Relaxed structures: V6CoNi

A uniaxial stress strained V6CoNi along [001]. Positive strain is tensile. The atoms and the rest of the lattice relaxed, so that the only stress is the imposed one.

V6CoNi (Pm-3), relaxed in PBEsol (VASP):
{"group": "Pm-3", "cell": {"a": 4.6}, "sites": [["Co", "1b", 0.5, 0.5, 0.5], ["Ni", "1a", 0, 0, 0], ["V", "6f", 0, 0.5, 0.2511]]}

V6CoNi (Pm-3), relaxed in r2SCAN (VASP):
{"group": "Pm-3", "cell": {"a": 4.63}, "sites": [["Co", "1b", 0.5, 0.5, 0.5], ["Ni", "1a", 0, 0, 0], ["V", "6f", 0, 0.5, 0.2508]]}

V6CoNi (Pm-3), +1% uniaxial strain along [001], relaxed in PBEsol (VASP):
{"group": "Pmmm", "cell": {"a": 4.589, "b": 4.59, "c": 4.646}, "sites": [["Co", "1h", 0.5, 0.5, 0.5], ["Ni", "1a", 0, 0, 0], ["V", "2j", 0.2508, 0, 0.5], ["V", "2o", 0.5, 0.2515, 0], ["V", "2r", 0, 0.5, 0.2511]]}

V6CoNi (Pm-3), +2% uniaxial strain along [001], relaxed in PBEsol (VASP):
{"group": "Pmmm", "cell": {"a": 4.579, "b": 4.579, "c": 4.692}, "sites": [["Co", "1h", 0.5, 0.5, 0.5], ["Ni", "1a", 0, 0, 0], ["V", "2j", 0.2505, 0, 0.5], ["V", "2o", 0.5, 0.2518, 0], ["V", "2r", 0, 0.5, 0.2512]]}

V6CoNi (Pm-3), +3% uniaxial strain along [001], relaxed in PBEsol (VASP):
{"group": "Pmmm", "cell": {"a": 4.57, "b": 4.57, "c": 4.738}, "sites": [["Co", "1h", 0.5, 0.5, 0.5], ["Ni", "1a", 0, 0, 0], ["V", "2j", 0.2501, 0, 0.5], ["V", "2o", 0.5, 0.2522, 0], ["V", "2r", 0, 0.5, 0.2512]]}

V6CoNi (Pm-3), +3% uniaxial strain along [001], relaxed in r2SCAN (VASP):
{"group": "Pmmm", "cell": {"a": 4.6, "b": 4.6, "c": 4.769}, "sites": [["Co", "1h", 0.5, 0.5, 0.5], ["Ni", "1a", 0, 0, 0], ["V", "2j", 0.25, 0, 0.5], ["V", "2o", 0.5, 0.2517, 0], ["V", "2r", 0, 0.5, 0.2509]]}

V6CoNi (Pm-3), +3% uniaxial strain along [001], other dimensions held, relaxed in PBEsol (VASP):
{"group": "Pmmm", "cell": {"a": 4.6, "b": 4.6, "c": 4.738}, "sites": [["Co", "1h", 0.5, 0.5, 0.5], ["Ni", "1a", 0, 0, 0], ["V", "2j", 0.2503, 0, 0.5], ["V", "2o", 0.5, 0.252, 0], ["V", "2r", 0, 0.5, 0.2512]]}
